Relaxed structures: CaAu2Zn2Ga2

The amount of Ag in CaAu2Zn2Ga2 was varied, by putting it in place of one Au atom in cells of 28 and 14 atoms. In each cell the atoms and the lattice relaxed.

Ag substituting for Au in CaAu2Zn2Ga2 (R-3m), 12.5% Ag, relaxed in r2SCAN (VASP):
{"group": "R3m", "cell": {"a": 8.746, "c": 24.418}, "sites": [["Ag", "3a", 0, 0, 0.2447], ["Au", "3a", 0, 0, 0.7564], ["Au", "9b", 0.0001, 0.5001, 0.2436], ["Au", "9b", 0.1668, 0.3337, 0.0895], ["Ca", "3a", 0, 0, 0.0003], ["Ca", "9b", 0.1686, 0.3372, 0.3334], ["Ga", "3a", 0, 0, 0.4101], ["Ga", "3a", 0, 0, 0.5867], ["Ga", "9b", 0.0001, 0.5, 0.4129], ["Ga", "9b", 0.0011, 0.5006, 0.5876], ["Zn", "3a", 0, 0, 0.136], ["Zn", "3a", 0, 0, 0.8651], ["Zn", "9b", 0.0004, 0.5002, 0.1351], ["Zn", "9b", 0.0016, 0.5008, 0.8647]]}

Ag substituting for Au in CaAu2Zn2Ga2 (R-3m), 12.5% Ag, relaxed in PBEsol (VASP):
{"group": "R3m", "cell": {"a": 8.733, "c": 23.851}, "sites": [["Ag", "3a", 0, 0, 0.7534], ["Au", "3a", 0, 0, 0.2445], ["Au", "9b", 0.0003, 0.5002, 0.7549], ["Au", "9b", 0.0007, 0.5003, 0.2456], ["Ca", "3a", 0, 0, 0.9995], ["Ca", "9b", 0.0062, 0.5031, 0], ["Ga", "3a", 0, 0, 0.4139], ["Ga", "3a", 0, 0, 0.5926], ["Ga", "9b", 0, 0.5, 0.5876], ["Ga", "9b", 0.1668, 0.3337, 0.7442], ["Zn", "3a", 0, 0, 0.1343], ["Zn", "3a", 0, 0, 0.8642], ["Zn", "9b", 0.1677, 0.3355, 0.1985], ["Zn", "9b", 0.168, 0.3359, 0.4684]]}

Ag substituting for Au in CaAu2Zn2Ga2 (R-3m), 25% Ag, relaxed in r2SCAN (VASP) (doubtful: differences from other cells or methods may come from unequal k-meshes, smearings or other settings):
14
Lattice="-4.3875 0 0 -2.1937 -3.7997 0 -2.1937 -1.2666 16.1436" pbc="T T T"
Ca 0 0 0.004
Ga -2.194 -1.267 1.935
Au -4.387 -2.533 2.167
Zn -6.581 -3.8 3.27
Zn -4.387 -2.533 4.821
Ag -6.581 -3.8 5.907
Ga -2.194 -1.267 6.117
Ca -4.387 -2.533 8.082
Ga -6.581 -3.8 9.958
Au -2.194 -1.267 10.237
Zn -4.387 -2.533 11.342
Zn -2.194 -1.267 12.872
Au -4.387 -2.533 13.978
Ga -6.581 -3.8 14.243

Ag substituting for Au in CaAu2Zn2Ga2 (R-3m), 25% Ag, relaxed in PBEsol (VASP) (doubtful: differences from other cells or methods may come from unequal k-meshes, smearings or other settings):
14
Lattice="-4.3829 0 0 -2.1914 -3.7957 0 -2.1914 -1.2652 15.7348" pbc="T T T"
Ca 0 0 0.003
Ga -2.191 -1.265 1.856
Au -4.383 -2.53 2.072
Zn -6.574 -3.796 3.183
Zn -4.383 -2.53 4.705
Ag -6.574 -3.796 5.805
Ga -2.191 -1.265 5.974
Ca -4.383 -2.53 7.88
Ga -6.574 -3.796 9.687
Au -2.191 -1.265 9.938
Zn -4.383 -2.53 11.048
Zn -2.191 -1.265 12.557
Au -4.383 -2.53 13.669
Ga -6.574 -3.796 13.9
